Relaxed structures: SrNiCuSi

A uniaxial stress strained SrNiCuSi along [11-20]. Positive strain is tensile. The atoms and the rest of the lattice relaxed, so that the only stress is the imposed one.

SrNiCuSi (P63mc), relaxed in r2SCAN (VASP):
{"group": "P6_3mc", "cell": {"a": 4.06, "c": 10.602}, "sites": [["Cu", "2b", "1/3", "2/3", 0.7159], ["Ni", "2b", "1/3", "2/3", 0.2832], ["Si", "2a", 0, 0, 0.2635], ["Sr", "2b", "1/3", "2/3", 0.0001]]}

SrNiCuSi (P63mc), relaxed in PBEsol (VASP):
{"group": "P6_3mc", "cell": {"a": 4.041, "c": 10.501}, "sites": [["Cu", "2b", "1/3", "2/3", 0.7145], ["Ni", "2b", "1/3", "2/3", 0.284], ["Si", "2a", 0, 0, 0.2638], ["Sr", "2b", "1/3", "2/3", 0.0002]]}

SrNiCuSi (P63mc), -0.8% uniaxial strain along [11-20], relaxed in r2SCAN (VASP):
{"group": "Cmc2_1", "cell": {"a": 4.027, "b": 7.056, "c": 10.612}, "sites": [["Cu", "4a", 0, 0.3345, 0.7844], ["Ni", "4a", 0, 0.3325, 0.2166], ["Si", "4a", 0, 0.001, 0.7364], ["Sr", "4a", 0, 0.3335, 0.5]]}

SrNiCuSi (P63mc), -0.8% uniaxial strain along [11-20], relaxed in PBEsol (VASP):
{"group": "Cmc2_1", "cell": {"a": 4.008, "b": 7.021, "c": 10.512}, "sites": [["Cu", "4a", 0, 0.3344, 0.7858], ["Ni", "4a", 0, 0.3326, 0.2157], ["Si", "4a", 0, 0.0009, 0.736], ["Sr", "4a", 0, 0.3334, 0.4998]]}

SrNiCuSi (P63mc), +0.8% uniaxial strain along [11-20], relaxed in r2SCAN (VASP):
{"group": "Cmc2_1", "cell": {"a": 4.092, "b": 7.01, "c": 10.591}, "sites": [["Cu", "4a", 0, 0.3322, 0.2838], ["Ni", "4a", 0, 0.334, 0.717], ["Si", "4a", 0, 0.0009, 0.7367], ["Sr", "4a", 0, 0.3332, 0.9999]]}

SrNiCuSi (P63mc), +0.8% uniaxial strain along [11-20], relaxed in PBEsol (VASP):
{"group": "Cmc2_1", "cell": {"a": 4.073, "b": 6.977, "c": 10.489}, "sites": [["Cu", "4a", 0, 0.3321, 0.2852], ["Ni", "4a", 0, 0.3342, 0.7162], ["Si", "4a", 0, 0.001, 0.7364], ["Sr", "4a", 0, 0.3332, 0.9997]]}

SrNiCuSi (P63mc), +1.6% uniaxial strain along [11-20], relaxed in r2SCAN (VASP):
{"group": "Cmc2_1", "cell": {"a": 4.125, "b": 6.991, "c": 10.579}, "sites": [["Cu", "4a", 0, 0.3312, 0.2835], ["Ni", "4a", 0, 0.3346, 0.7172], ["Si", "4a", 0, 0.0017, 0.7368], ["Sr", "4a", 0, 0.3331, 0.9999]]}

SrNiCuSi (P63mc), +1.6% uniaxial strain along [11-20], relaxed in PBEsol (VASP):
{"group": "Cmc2_1", "cell": {"a": 4.105, "b": 6.959, "c": 10.475}, "sites": [["Cu", "4a", 0, 0.331, 0.2848], ["Ni", "4a", 0, 0.3349, 0.7164], ["Si", "4a", 0, 0.0019, 0.7365], ["Sr", "4a", 0, 0.3331, 0.9997]]}

SrNiCuSi (P63mc), +1.6% uniaxial strain along [11-20], other dimensions held, relaxed in r2SCAN (VASP):
{"group": "Cmc2_1", "cell": {"a": 4.125, "b": 7.032, "c": 10.602}, "sites": [["Cu", "4a", 0, 0.3317, 0.283], ["Ni", "4a", 0, 0.3343, 0.7177], ["Si", "4a", 0, 0.0013, 0.7369], ["Sr", "4a", 0, 0.3333, 0.9999]]}

SrNiCuSi (P63mc), +1.6% uniaxial strain along [11-20], other dimensions held, relaxed in PBEsol (VASP):
{"group": "Cmc2_1", "cell": {"a": 4.105, "b": 6.999, "c": 10.502}, "sites": [["Cu", "4a", 0, 0.3314, 0.2843], ["Ni", "4a", 0, 0.3346, 0.7168], ["Si", "4a", 0, 0.0015, 0.7367], ["Sr", "4a", 0, 0.3332, 0.9997]]}
